Relaxed structures: Ga7AlP8

In Ga7AlP8, every Al atom was replaced by Y or In. Each began in the structure of Ga7AlP8, and the atoms and the lattice relaxed within its symmetry.

Ga7InP8 (P3m1), relaxed in PBEsol (VASP):
{"group": "P3m1", "cell": {"a": 3.868, "c": 25.565}, "sites": [["Ga", "1b", "1/3", "2/3", 0.254], ["Ga", "1b", "1/3", "2/3", 0.5001], ["Ga", "1b", "1/3", "2/3", 0.7463], ["Ga", "1c", "2/3", "1/3", 0.131], ["Ga", "1c", "2/3", "1/3", 0.3771], ["Ga", "1c", "2/3", "1/3", 0.6232], ["Ga", "1c", "2/3", "1/3", 0.8692], ["In", "1b", "1/3", "2/3", 0.0013], ["P", "1b", "1/3", "2/3", 0.1004], ["P", "1b", "1/3", "2/3", 0.3465], ["P", "1b", "1/3", "2/3", 0.5926], ["P", "1b", "1/3", "2/3", 0.8387], ["P", "1c", "2/3", "1/3", 0.2234], ["P", "1c", "2/3", "1/3", 0.4695], ["P", "1c", "2/3", "1/3", 0.7157], ["P", "1c", "2/3", "1/3", 0.9609]]}
